Relaxed structures: TiMnPtAl

In TiMnPtAl, one Pt atom in 8 was replaced by Co, Ag or Ir. All runs used one cell of 32 atoms, in which the atoms and the lattice relaxed.

Co substituting for Pt in TiMnPtAl (F-43m), 1 in 8, spin-polarized, relaxed in r2SCAN:
{"group": "F-43m", "cell": {"a": 12.033}, "sites": [["Al", "16e", 0.122, 0.122, 0.378], ["Al", "16e", 0.1243, 0.1243, 0.8757], ["Co", "4a", 0, 0, 0], ["Mn", "4c", 0.25, 0.25, 0.25], ["Mn", "4d", 0.25, 0.25, 0.75], ["Mn", "24f", 0, 0, 0.2493], ["Pt", "4b", 0, 0, 0.5], ["Pt", "24g", 0.0022, 0.25, 0.25], ["Ti", "16e", 0.1171, 0.1171, 0.1171], ["Ti", "16e", 0.1265, 0.1265, 0.6265]]}

Co substituting for Pt in TiMnPtAl (F-43m), 1 in 8, spin-polarized, relaxed in PBEsol (doubtful):
{"group": "F-43m", "cell": {"a": 11.918}, "sites": [["Al", "16e", 0.1223, 0.1223, 0.8777], ["Al", "16e", 0.1256, 0.1256, 0.3744], ["Co", "4a", 0, 0, 0], ["Mn", "4c", 0.25, 0.25, 0.25], ["Mn", "4d", 0.25, 0.25, 0.75], ["Mn", "24f", 0, 0, 0.2499], ["Pt", "4b", 0, 0, 0.5], ["Pt", "24g", 0.0002, 0.25, 0.25], ["Ti", "16e", 0.1207, 0.1207, 0.1207], ["Ti", "16e", 0.1253, 0.1253, 0.6253]]}

Co substituting for Pt in TiMnPtAl (F-43m), 1 in 8, spin-polarized, relaxed in r2SCAN+rVV10:
{"group": "F-43m", "cell": {"a": 12.001}, "sites": [["Al", "16e", 0.1221, 0.1221, 0.3779], ["Al", "16e", 0.1243, 0.1243, 0.8757], ["Co", "4a", 0, 0, 0], ["Mn", "4c", 0.25, 0.25, 0.25], ["Mn", "4d", 0.25, 0.25, 0.75], ["Mn", "24f", 0, 0, 0.2494], ["Pt", "4b", 0, 0, 0.5], ["Pt", "24g", 0.0022, 0.25, 0.25], ["Ti", "16e", 0.1172, 0.1172, 0.1172], ["Ti", "16e", 0.1265, 0.1265, 0.6265]]}

Ag substituting for Pt in TiMnPtAl (F-43m), 1 in 8, spin-polarized, relaxed in r2SCAN:
{"group": "F-43m", "cell": {"a": 12.058}, "sites": [["Ag", "4a", 0, 0, 0], ["Al", "16e", 0.1244, 0.1244, 0.3756], ["Al", "16e", 0.1257, 0.1257, 0.8743], ["Mn", "4c", 0.25, 0.25, 0.25], ["Mn", "4d", 0.25, 0.25, 0.75], ["Mn", "24f", 0, 0, 0.2501], ["Pt", "4b", 0, 0, 0.5], ["Pt", "24g", 0, 0.25, 0.25], ["Ti", "16e", 0.1248, 0.1248, 0.6248], ["Ti", "16e", 0.1264, 0.1264, 0.1264]]}

Ag substituting for Pt in TiMnPtAl (F-43m), 1 in 8, spin-polarized, relaxed in PBEsol:
{"group": "F-43m", "cell": {"a": 11.992}, "sites": [["Ag", "4a", 0, 0, 0], ["Al", "16e", 0.1244, 0.1244, 0.3756], ["Al", "16e", 0.1255, 0.1255, 0.8745], ["Mn", "4c", 0.25, 0.25, 0.25], ["Mn", "4d", 0.25, 0.25, 0.75], ["Mn", "24f", 0, 0, 0.2503], ["Pt", "4b", 0, 0, 0.5], ["Pt", "24g", 0.0001, 0.25, 0.75], ["Ti", "16e", 0.1247, 0.1247, 0.6247], ["Ti", "16e", 0.1264, 0.1264, 0.1264]]}

Ag substituting for Pt in TiMnPtAl (F-43m), 1 in 8, spin-polarized, relaxed in r2SCAN+rVV10 (doubtful):
{"group": "F-43m", "cell": {"a": 12.316}, "sites": [["Ag", "4a", 0, 0, 0], ["Al", "16e", 0.1244, 0.1244, 0.8756], ["Al", "16e", 0.1263, 0.1263, 0.3737], ["Mn", "4c", 0.25, 0.25, 0.25], ["Mn", "4d", 0.25, 0.25, 0.75], ["Mn", "24f", 0, 0, 0.2502], ["Pt", "4b", 0, 0, 0.5], ["Pt", "24g", 0.0045, 0.25, 0.75], ["Ti", "16e", 0.1226, 0.1226, 0.6226], ["Ti", "16e", 0.1295, 0.1295, 0.1295]]}

Ir substituting for Pt in TiMnPtAl (F-43m), 1 in 8, spin-polarized, relaxed in r2SCAN:
{"group": "F-43m", "cell": {"a": 12.077}, "sites": [["Al", "16e", 0.1217, 0.1217, 0.3783], ["Al", "16e", 0.1258, 0.1258, 0.8742], ["Ir", "4a", 0, 0, 0], ["Mn", "4c", 0.25, 0.25, 0.25], ["Mn", "4d", 0.25, 0.25, 0.75], ["Mn", "24f", 0, 0, 0.2499], ["Pt", "4b", 0, 0, 0.5], ["Pt", "24g", 0.0022, 0.25, 0.25], ["Ti", "16e", 0.12, 0.12, 0.12], ["Ti", "16e", 0.1264, 0.1264, 0.6264]]}

Ir substituting for Pt in TiMnPtAl (F-43m), 1 in 8, spin-polarized, relaxed in PBEsol (doubtful):
{"group": "F-43m", "cell": {"a": 11.959}, "sites": [["Al", "16e", 0.1242, 0.1242, 0.8758], ["Al", "16e", 0.1254, 0.1254, 0.3746], ["Ir", "4a", 0, 0, 0], ["Mn", "4c", 0.25, 0.25, 0.25], ["Mn", "4d", 0.25, 0.25, 0.75], ["Mn", "24f", 0, 0, 0.2505], ["Pt", "4b", 0, 0, 0.5], ["Pt", "24g", 0, 0.25, 0.25], ["Ti", "16e", 0.1233, 0.1233, 0.1233], ["Ti", "16e", 0.125, 0.125, 0.625]]}

Ir substituting for Pt in TiMnPtAl (F-43m), 1 in 8, spin-polarized, relaxed in r2SCAN+rVV10 (doubtful):
{"group": "F-43m", "cell": {"a": 12.252}, "sites": [["Al", "16e", 0.1229, 0.1229, 0.3771], ["Al", "16e", 0.1274, 0.1274, 0.8726], ["Ir", "4a", 0, 0, 0], ["Mn", "4c", 0.25, 0.25, 0.25], ["Mn", "4d", 0.25, 0.25, 0.75], ["Mn", "24f", 0, 0, 0.2465], ["Pt", "4b", 0, 0, 0.5], ["Pt", "24g", 0.0008, 0.25, 0.25], ["Ti", "16e", 0.1211, 0.1211, 0.1211], ["Ti", "16e", 0.1284, 0.1284, 0.6284]]}
